Relaxed structures: ZrHfS3Se

In ZrHfS3Se, a fraction x of the Se atoms was replaced by Te. Every composition used one cell of 12 atoms with 2 of these sites, and the atoms and the lattice relaxed.

Zr2Hf2S6TeSe (Cm), relaxed in rev-vdW-DF2 (VASP):
{"group": "Cm", "cell": {"a": 25.171, "b": 3.671, "c": 6.376, "beta": 104.66}, "sites": [["Hf", "2a", 0.0041, 0, 0.0152], ["Hf", "2a", 0.2472, 0, 0.2465], ["S", "2a", 0.0646, 0, 0.3964], ["S", "2a", 0.1879, 0, 0.8577], ["S", "2a", 0.1882, 0.5, 0.3519], ["S", "2a", 0.3063, 0, 0.6366], ["S", "2a", 0.3065, 0.5, 0.1416], ["S", "2a", 0.4453, 0, 0.108], ["Se", "2a", 0.0698, 0.5, 0.9041], ["Te", "2a", 0.4263, 0.5, 0.5951], ["Zr", "2a", 0.0068, 0.5, 0.4998], ["Zr", "2a", 0.2471, 0.5, 0.747]]}

ZrHfS3Te (Cm), relaxed in r2SCAN+D3(BJ) (VASP):
{"group": "Cm", "cell": {"a": 25.872, "b": 3.72, "c": 6.437, "beta": 104.29}, "sites": [["Hf", "2a", 0.2499, 0, 0.2512], ["Hf", "2a", 0.4989, 0.5, 0.0126], ["S", "2a", 0.0568, 0, 0.3877], ["S", "2a", 0.1939, 0, 0.8653], ["S", "2a", 0.1939, 0.5, 0.359], ["S", "2a", 0.306, 0, 0.637], ["S", "2a", 0.306, 0.5, 0.1433], ["S", "2a", 0.4437, 0, 0.1024], ["Te", "2a", 0.0736, 0.5, 0.9053], ["Te", "2a", 0.4261, 0.5, 0.5958], ["Zr", "2a", 0.0013, 0.5, 0.4893], ["Zr", "2a", 0.2499, 0.5, 0.7511]]}

ZrHfS3Te (Cm), relaxed in rev-vdW-DF2 (VASP):
{"group": "Cm", "cell": {"a": 25.733, "b": 3.691, "c": 6.406, "beta": 104.38}, "sites": [["Hf", "2a", 0.2499, 0, 0.2486], ["Hf", "2a", 0.4987, 0.5, 0.9849], ["S", "2a", 0.0584, 0, 0.7266], ["S", "2a", 0.1925, 0, 0.5217], ["S", "2a", 0.1925, 0.5, 0.0271], ["S", "2a", 0.3075, 0, 0.9756], ["S", "2a", 0.3075, 0.5, 0.4701], ["S", "2a", 0.442, 0, 0.7833], ["Te", "2a", 0.0751, 0.5, 0.2432], ["Te", "2a", 0.4245, 0.5, 0.2557], ["Zr", "2a", 0.0014, 0.5, 0.5145], ["Zr", "2a", 0.25, 0.5, 0.7487]]}
